Relaxed structures: Nb3Pt

In Nb3Pt, one Pt atom in 8 was replaced by Y, Er or Lu. All runs used one cell of 32 atoms, in which the atoms and the lattice relaxed.

Y substituting for Pt in Nb3Pt (Pm-3n), 1 in 8, relaxed in r2SCAN:
{"group": "Im-3", "cell": {"a": 10.413}, "sites": [["Nb", "24g", 0, 0.1291, 0.2565], ["Nb", "24g", 0, 0.3763, 0.2514], ["Pt", "6b", 0, 0, 0.5], ["Pt", "8c", 0.25, 0.25, 0.25], ["Y", "2a", 0, 0, 0]]}

Y substituting for Pt in Nb3Pt (Pm-3n), 1 in 8, relaxed in PBEsol:
{"group": "Im-3", "cell": {"a": 10.33}, "sites": [["Nb", "24g", 0, 0.1287, 0.257], ["Nb", "24g", 0, 0.376, 0.2511], ["Pt", "6b", 0, 0, 0.5], ["Pt", "8c", 0.25, 0.25, 0.25], ["Y", "2a", 0, 0, 0]]}

Y substituting for Pt in Nb3Pt (Pm-3n), 1 in 8, relaxed in r2SCAN+D3(BJ)-ATM:
{"group": "Im-3", "cell": {"a": 10.382}, "sites": [["Nb", "24g", 0, 0.1291, 0.2562], ["Nb", "24g", 0, 0.3763, 0.2515], ["Pt", "6b", 0, 0, 0.5], ["Pt", "8c", 0.25, 0.25, 0.25], ["Y", "2a", 0, 0, 0]]}

Y substituting for Pt in Nb3Pt (Pm-3n), 1 in 8, relaxed in HSE06:
{"group": "Im-3", "cell": {"a": 10.375}, "sites": [["Nb", "24g", 0, 0.1294, 0.2553], ["Nb", "24g", 0, 0.3769, 0.2519], ["Pt", "6b", 0, 0, 0.5], ["Pt", "8c", 0.25, 0.25, 0.25], ["Y", "2a", 0, 0, 0]]}

Y substituting for Pt in Nb3Pt (Pm-3n), 1 in 8, relaxed in HSE12s:
{"group": "Im-3", "cell": {"a": 10.368}, "sites": [["Nb", "24g", 0, 0.1292, 0.2557], ["Nb", "24g", 0, 0.3769, 0.2518], ["Pt", "6b", 0, 0, 0.5], ["Pt", "8c", 0.25, 0.25, 0.25], ["Y", "2a", 0, 0, 0]]}

Lu substituting for Pt in Nb3Pt (Pm-3n), 1 in 8, relaxed in r2SCAN:
{"group": "Im-3", "cell": {"a": 10.4}, "sites": [["Lu", "2a", 0, 0, 0], ["Nb", "24g", 0, 0.1288, 0.254], ["Nb", "24g", 0, 0.3763, 0.2514], ["Pt", "6b", 0, 0, 0.5], ["Pt", "8c", 0.25, 0.25, 0.25]]}

Lu substituting for Pt in Nb3Pt (Pm-3n), 1 in 8, relaxed in PBEsol:
{"group": "Im-3", "cell": {"a": 10.318}, "sites": [["Lu", "2a", 0, 0, 0], ["Nb", "24g", 0, 0.1284, 0.2548], ["Nb", "24g", 0, 0.3759, 0.251], ["Pt", "6b", 0, 0, 0.5], ["Pt", "8c", 0.25, 0.25, 0.25]]}

Lu substituting for Pt in Nb3Pt (Pm-3n), 1 in 8, relaxed in r2SCAN+D3(BJ)-ATM:
{"group": "Im-3", "cell": {"a": 10.369}, "sites": [["Lu", "2a", 0, 0, 0], ["Nb", "24g", 0, 0.1288, 0.2538], ["Nb", "24g", 0, 0.3763, 0.2515], ["Pt", "6b", 0, 0, 0.5], ["Pt", "8c", 0.25, 0.25, 0.25]]}

Lu substituting for Pt in Nb3Pt (Pm-3n), 1 in 8, relaxed in HSE06:
{"group": "Im-3", "cell": {"a": 10.364}, "sites": [["Lu", "2a", 0, 0, 0], ["Nb", "24g", 0, 0.1297, 0.2527], ["Nb", "24g", 0, 0.3771, 0.252], ["Pt", "6b", 0, 0, 0.5], ["Pt", "8c", 0.25, 0.25, 0.25]]}

Lu substituting for Pt in Nb3Pt (Pm-3n), 1 in 8, relaxed in HSE12s:
{"group": "Im-3", "cell": {"a": 10.358}, "sites": [["Lu", "2a", 0, 0, 0], ["Nb", "24g", 0, 0.1296, 0.2532], ["Nb", "24g", 0, 0.3772, 0.2519], ["Pt", "6b", 0, 0, 0.5], ["Pt", "8c", 0.25, 0.25, 0.25]]}
